Relaxed structures: Be2C

A uniaxial stress strained Be2C along [111]. Positive strain is tensile. The atoms and the rest of the lattice relaxed, so that the only stress is the imposed one.

Be2C (Fm-3m), relaxed in optB86b-vdW (VASP):
{"group": "Fm-3m", "cell": {"a": 4.336}, "sites": [["Be", "8c", 0.25, 0.25, 0.25], ["C", "4a", 0, 0, 0]]}

Be2C (Fm-3m), relaxed in rSCAN (VASP):
{"group": "Fm-3m", "cell": {"a": 4.313}, "sites": [["Be", "8c", 0.25, 0.25, 0.25], ["C", "4a", 0, 0, 0]]}

Be2C (Fm-3m), -0.8% uniaxial strain along [111], relaxed in PBEsol (Quantum ESPRESSO):
{"group": "R-3m", "cell": {"a": 3.05, "c": 7.405}, "sites": [["Be", "6c", 0, 0, 0.2499], ["C", "3a", 0, 0, 0]]}

Be2C (Fm-3m), -0.8% uniaxial strain along [111], relaxed in optB86b-vdW (VASP):
{"group": "R-3m", "cell": {"a": 3.069, "c": 7.45}, "sites": [["Be", "6c", 0, 0, 0.2499], ["C", "3a", 0, 0, 0]]}

Be2C (Fm-3m), -0.8% uniaxial strain along [111], relaxed in rSCAN (VASP):
{"group": "R-3m", "cell": {"a": 3.053, "c": 7.411}, "sites": [["Be", "6c", 0, 0, 0.2498], ["C", "3a", 0, 0, 0]]}

Be2C (Fm-3m), +0.8% uniaxial strain along [111], relaxed in PBEsol (Quantum ESPRESSO):
{"group": "R-3m", "cell": {"a": 3.045, "c": 7.525}, "sites": [["Be", "6c", 0, 0, 0.2501], ["C", "3a", 0, 0, 0]]}

Be2C (Fm-3m), +0.8% uniaxial strain along [111], relaxed in optB86b-vdW (VASP):
{"group": "R-3m", "cell": {"a": 3.063, "c": 7.57}, "sites": [["Be", "6c", 0, 0, 0.2502], ["C", "3a", 0, 0, 0]]}

Be2C (Fm-3m), +0.8% uniaxial strain along [111], relaxed in rSCAN (VASP):
{"group": "R-3m", "cell": {"a": 3.047, "c": 7.53}, "sites": [["Be", "6c", 0, 0, 0.2502], ["C", "3a", 0, 0, 0]]}

Be2C (Fm-3m), +1.6% uniaxial strain along [111], relaxed in PBEsol (Quantum ESPRESSO):
{"group": "R-3m", "cell": {"a": 3.042, "c": 7.585}, "sites": [["Be", "6c", 0, 0, 0.2503], ["C", "3a", 0, 0, 0]]}

Be2C (Fm-3m), +1.6% uniaxial strain along [111], relaxed in optB86b-vdW (VASP):
{"group": "R-3m", "cell": {"a": 3.06, "c": 7.63}, "sites": [["Be", "6c", 0, 0, 0.2504], ["C", "3a", 0, 0, 0]]}

Be2C (Fm-3m), +1.6% uniaxial strain along [111], relaxed in rSCAN (VASP):
{"group": "R-3m", "cell": {"a": 3.044, "c": 7.59}, "sites": [["Be", "6c", 0, 0, 0.2505], ["C", "3a", 0, 0, 0]]}

Be2C (Fm-3m), +1.6% uniaxial strain along [111], other dimensions held, relaxed in PBEsol (Quantum ESPRESSO):
{"group": "R-3m", "cell": {"a": 3.048, "c": 7.585}, "sites": [["Be", "6c", 0, 0, 0.2503], ["C", "3a", 0, 0, 0]]}

Be2C (Fm-3m), +1.6% uniaxial strain along [111], other dimensions held, relaxed in optB86b-vdW (VASP):
{"group": "R-3m", "cell": {"a": 3.066, "c": 7.63}, "sites": [["Be", "6c", 0, 0, 0.2504], ["C", "3a", 0, 0, 0]]}

Be2C (Fm-3m), +1.6% uniaxial strain along [111], other dimensions held, relaxed in rSCAN (VASP):
{"group": "R-3m", "cell": {"a": 3.05, "c": 7.59}, "sites": [["Be", "6c", 0, 0, 0.2505], ["C", "3a", 0, 0, 0]]}
